Relaxed structures: Au2In

In Au2In, one In atom in 12 was replaced by Ge or Cd. All runs used one cell of 36 atoms, in which the atoms and the lattice relaxed.

Au2In (Cmc21), relaxed in r2SCAN:
{"group": "Cmc2_1", "cell": {"a": 4.418, "b": 9.355, "c": 5.695}, "sites": [["Au", "4a", 0, 0.0532, 0.4618], ["Au", "4a", 0, 0.3892, 0.2859], ["In", "4a", 0, 0.2995, 0.7619]]}

Au2In (Cmc21), relaxed in PBEsol:
{"group": "Cmc2_1", "cell": {"a": 4.41, "b": 9.261, "c": 5.598}, "sites": [["Au", "4a", 0, 0.049, 0.4641], ["Au", "4a", 0, 0.3893, 0.2815], ["In", "4a", 0, 0.2989, 0.764]]}

Au2In (Cmc21), relaxed in HISS:
{"group": "Cmc2_1", "cell": {"a": 4.563, "b": 9.021, "c": 5.631}, "sites": [["Au", "4a", 0, 0.0543, 0.4524], ["Au", "4a", 0, 0.392, 0.2835], ["In", "4a", 0, 0.2918, 0.7737]]}

Au2In (Cmc21), relaxed in HSE06:
{"group": "Cmc2_1", "cell": {"a": 4.561, "b": 9.08, "c": 5.649}, "sites": [["Au", "4a", 0, 0.0527, 0.4543], ["Au", "4a", 0, 0.3911, 0.2832], ["In", "4a", 0, 0.2932, 0.7721]]}

Ge substituting for In in Au2In (Cmc21), 1 in 12, relaxed in r2SCAN:
36
Lattice="0 -9.6716 0.0984 -5.8149 -4.7875 -6.3152 5.8149 4.8841 -6.4136" pbc="T T T"
Au 0.365 -5.901 -11.463
In 0.058 -3.045 -10.823
Au -1.772 -5.211 -9.603
Au 0.343 -0.683 -9.156
Au 1.938 -5.629 -9.1
Au -1.896 -8.55 -8.408
In -3.877 -6.497 -8.076
Au 0.092 -3.685 -8.124
Au 3.785 -3.685 -8.124
In -1.979 -1.672 -7.856
Au 1.938 1.359 -7.898
In 4.145 3.168 -7.619
In -0.269 -6.503 -7.52
Ge 1.938 -1.982 -7.466
Au -3.877 -8.775 -6.332
Au -2.106 -4.072 -6.34
Au 4.103 0.517 -6.277
Au -5.647 -13.743 -6.242
Au -0.226 -9.155 -6.178
Au 1.938 -4.449 -6.036
Au -3.877 -5.995 -5.27
Au 1.938 -0.946 -5.136
Au -2.303 -10.785 -5.049
In 1.938 -7.679 -4.891
Au -0.31 -5.743 -4.858
Au 4.186 -5.743 -4.858
In -0.096 -2.882 -4.728
In 3.972 -2.882 -4.728
In -1.996 -7.929 -4.41
In -3.877 -3.335 -4.248
Au -0.167 -0.424 -3.287
Au 1.938 -5.445 -3.17
Au -2.281 -5.567 -2.743
Au 1.938 1.145 -2.262
Au -0.042 -3.762 -2.093
In 0.041 -6.556 -1.443

Ge substituting for In in Au2In (Cmc21), 1 in 12, relaxed in PBEsol:
36
Lattice="0 -9.565 0.1393 -5.7946 -4.7066 -6.1821 5.7946 4.8584 -6.3214" pbc="T T T"
Au 0.433 -5.818 -11.253
In 0.101 -3.012 -10.619
Au -1.647 -5.102 -9.388
Au 0.406 -0.643 -8.967
Au 1.932 -5.494 -8.873
Au -1.793 -8.391 -8.286
In -3.863 -6.426 -8.002
Au 0.119 -3.536 -7.882
Au 3.744 -3.536 -7.882
In -2.001 -1.627 -7.772
Au 1.932 1.41 -7.693
In 4.13 3.191 -7.42
In -0.267 -6.375 -7.28
Ge 1.932 -1.839 -7.195
Au -3.863 -8.703 -6.33
Au -2.153 -4.058 -6.267
Au 4.106 0.47 -6.164
Au -5.573 -13.623 -6.128
Au -0.243 -9.095 -6.025
Au 1.932 -4.556 -5.934
Au -3.863 -5.975 -5.187
Au -2.364 -10.676 -4.932
Au 1.932 -0.82 -4.874
In 1.932 -7.484 -4.786
In -0.095 -2.795 -4.747
In 3.958 -2.795 -4.747
Au -0.383 -5.618 -4.645
Au 4.246 -5.618 -4.645
In -2.033 -7.871 -4.297
In -3.863 -3.327 -4.13
Au -0.284 -0.396 -3.205
Au 1.932 -5.236 -3.095
Au -2.338 -5.502 -2.646
Au 1.932 1.105 -2.311
Au -0.139 -3.685 -2.104
In 0.069 -6.486 -1.451

Ge substituting for In in Au2In (Cmc21), 1 in 12, relaxed in HSE06:
36
Lattice="0 -9.5419 0.1433 -5.7832 -4.6944 -6.3575 5.7832 4.8476 -6.5007" pbc="T T T"
Au 0.463 -5.853 -11.581
In 0.109 -3.077 -10.853
In 1.928 1.467 -10.626
Au -1.626 -5.189 -9.634
Au 0.409 -0.694 -9.168
Au 1.928 -5.485 -9.125
Au -1.784 -8.296 -8.608
In -3.855 -6.335 -8.148
Au 0.052 -3.514 -8.071
Au 3.804 -3.514 -8.071
In -2.063 -11.08 -7.853
Au 1.928 1.383 -7.858
In 4.126 3.2 -7.567
In -0.27 -6.342 -7.424
Ge 1.928 -1.878 -7.333
Au -3.855 -8.683 -6.546
Au -2.277 -3.976 -6.455
Au 4.175 0.473 -6.375
Au -5.434 -13.518 -6.312
Au -0.32 -9.069 -6.232
Au 1.928 -4.631 -6.158
Au -3.855 -6.014 -5.284
Au -2.391 -10.701 -5.08
In 1.928 -7.426 -4.964
In -0.065 -2.792 -4.959
In 3.92 -2.792 -4.959
Au 1.928 -0.735 -5.047
Au -0.47 -5.587 -4.774
Au 4.326 -5.587 -4.774
In -2.037 -7.924 -4.353
Au 1.928 -5.17 -3.285
Au -0.302 -0.495 -3.277
Au -2.337 -5.541 -2.667
Au 1.928 1.142 -2.511
Au -0.144 -3.601 -2.251
In 0.135 -6.386 -1.496

Cd substituting for In in Au2In (Cmc21), 1 in 12, relaxed in r2SCAN:
36
Lattice="0 -9.2413 0.0086 -6.7042 -4.6159 -5.6642 6.7042 4.6253 -5.6728" pbc="T T T"
Au 0.018 -8.726 -11.086
Au 0.009 -5.644 -10.104
In 0.004 -2.754 -9.971
Au -2.241 -5.136 -8.258
Au 2.235 -5.032 -8.259
Au -0.012 -0.468 -8.268
Au -2.245 -8.186 -7.295
Au -4.469 -3.574 -7.297
Au -0.038 -3.603 -7.258
Au 4.507 -3.603 -7.258
Au 2.235 0.99 -7.272
In 0.024 -6.499 -7.18
Cd 2.235 -1.902 -7.208
In -2.242 -1.845 -7.175
In 4.446 2.742 -7.189
In -4.469 -6.456 -7.124
Au 2.235 -4.149 -5.451
Au -0.015 -8.77 -5.435
Au -4.469 -8.747 -5.44
Au -2.253 -4.11 -5.421
Au 4.485 0.471 -5.444
Au -0.008 -5.648 -4.46
Au 4.478 -5.648 -4.46
Au 2.235 -1.003 -4.452
Au -2.243 -10.27 -4.432
In 2.235 -7.367 -4.353
Au -4.469 -5.637 -4.403
In 0.025 -2.74 -4.377
In 4.444 -2.74 -4.377
In -4.469 -11.981 -4.292
In -2.238 -7.379 -4.298
Au -2.222 -5.094 -2.595
Au 2.235 -5.1 -2.614
Au 0.007 -0.521 -2.593
Au 0.011 -3.57 -1.63
In 0.007 -6.471 -1.503

Cd substituting for In in Au2In (Cmc21), 1 in 12, relaxed in PBEsol:
36
Lattice="0 -9.1488 0.0069 -6.6724 -4.5707 -5.5896 6.6724 4.5781 -5.5965" pbc="T T T"
Au 0.014 -8.676 -10.956
Au 0.007 -5.592 -9.952
In 0.006 -2.727 -9.856
Au -2.223 -5.044 -8.161
Au 2.224 -4.949 -8.182
Au -0.007 -0.447 -8.172
Au -2.224 -8.108 -7.172
Au -4.448 -3.544 -7.175
Au 2.224 0.974 -7.155
In -4.448 -6.402 -7.05
In 0.029 -6.431 -7.086
Au -0.026 -3.563 -7.147
Au 4.474 -3.563 -7.147
Cd 2.224 -1.877 -7.101
In -2.233 -1.833 -7.088
In 4.419 2.718 -7.093
Au -4.448 -8.702 -5.393
Au -0.011 -8.715 -5.377
Au -2.238 -4.105 -5.366
Au 2.224 -4.137 -5.395
Au 4.459 0.434 -5.384
Au -2.231 -10.17 -4.356
Au -0.008 -5.586 -4.375
Au 4.456 -5.586 -4.375
Au 2.224 -0.991 -4.36
In -2.23 -7.305 -4.259
In 2.224 -7.289 -4.296
Au -4.448 -5.582 -4.337
In 0.023 -2.712 -4.317
In 4.425 -2.712 -4.317
In -4.448 -11.867 -4.246
Au -2.218 -5.025 -2.575
Au 2.224 -5.007 -2.596
Au -0.001 -0.474 -2.572
Au 0 -3.537 -1.583
In 0.009 -6.411 -1.491

Cd substituting for In in Au2In (Cmc21), 1 in 12, relaxed in HISS:
36
Lattice="0 -8.9527 0.0121 -6.8579 -4.4696 -5.6492 6.8579 4.483 -5.6614" pbc="T T T"
Au 0.012 -8.442 -11.034
Au -0.004 -5.457 -10.07
In 0.01 -2.626 -9.984
Au -2.29 -4.963 -8.208
Au 2.286 -4.918 -8.205
Au -0.011 -0.439 -8.227
Au -4.572 -3.464 -7.266
Au 2.286 0.983 -7.266
Au -2.307 -7.951 -7.245
In -4.572 -6.295 -7.151
In -0.001 -6.337 -7.206
Au -0.017 -3.503 -7.229
Au 4.589 -3.503 -7.229
Cd 2.286 -1.859 -7.21
In -2.279 -1.835 -7.212
In 4.573 2.616 -7.218
Au -4.572 -8.472 -5.379
Au -0.004 -8.48 -5.387
Au -2.298 -3.973 -5.385
Au 2.286 -4.023 -5.399
Au 4.576 0.473 -5.399
In -4.572 -11.559 -4.356
Au -2.281 -9.94 -4.408
In 2.286 -7.087 -4.396
Au -0.015 -5.462 -4.435
Au 4.587 -5.462 -4.435
Au -4.572 -5.442 -4.381
In 0.028 -2.616 -4.399
In 4.543 -2.616 -4.399
Au 2.286 -0.957 -4.402
In -2.296 -7.109 -4.322
Au 2.286 -4.964 -2.568
Au -2.275 -4.922 -2.565
Au 0.004 -0.493 -2.559
In -0.007 -6.318 -1.55
Au 0.021 -3.482 -1.596

Cd substituting for In in Au2In (Cmc21), 1 in 12, relaxed in HSE06:
36
Lattice="0 -9.087 0.0124 -6.8105 -4.5366 -5.6612 6.8105 4.5505 -5.6736" pbc="T T T"
Au 0.012 -8.579 -11.077
Au -0.002 -5.541 -10.088
In 0.012 -2.676 -9.993
Au -0.01 -0.435 -8.261
Au -2.275 -5.026 -8.243
Au 2.27 -4.977 -8.241
Au -2.29 -8.067 -7.262
Au -4.54 -3.515 -7.284
Au 2.27 0.987 -7.268
In 0.002 -6.417 -7.2
Au -0.02 -3.554 -7.248
Au 4.56 -3.554 -7.248
Cd 2.27 -1.877 -7.213
In -2.263 -1.845 -7.208
In 4.538 2.67 -7.213
In -4.54 -6.374 -7.147
Au -4.54 -8.621 -5.413
Au -0.008 -8.624 -5.414
Au 2.27 -4.097 -5.437
Au -2.282 -4.042 -5.415
Au 4.549 0.463 -5.426
Au -2.268 -10.091 -4.414
In 2.27 -7.206 -4.387
Au -4.54 -5.518 -4.391
Au -0.014 -5.538 -4.442
Au 4.555 -5.538 -4.442
In 0.031 -2.67 -4.391
In 4.509 -2.67 -4.391
Au 2.27 -0.971 -4.416
In -4.54 -11.752 -4.337
In -2.282 -7.226 -4.319
Au -2.261 -4.986 -2.587
Au 2.27 -5.025 -2.591
Au 0.005 -0.489 -2.582
Au 0.02 -3.53 -1.601
In -0.007 -6.395 -1.534
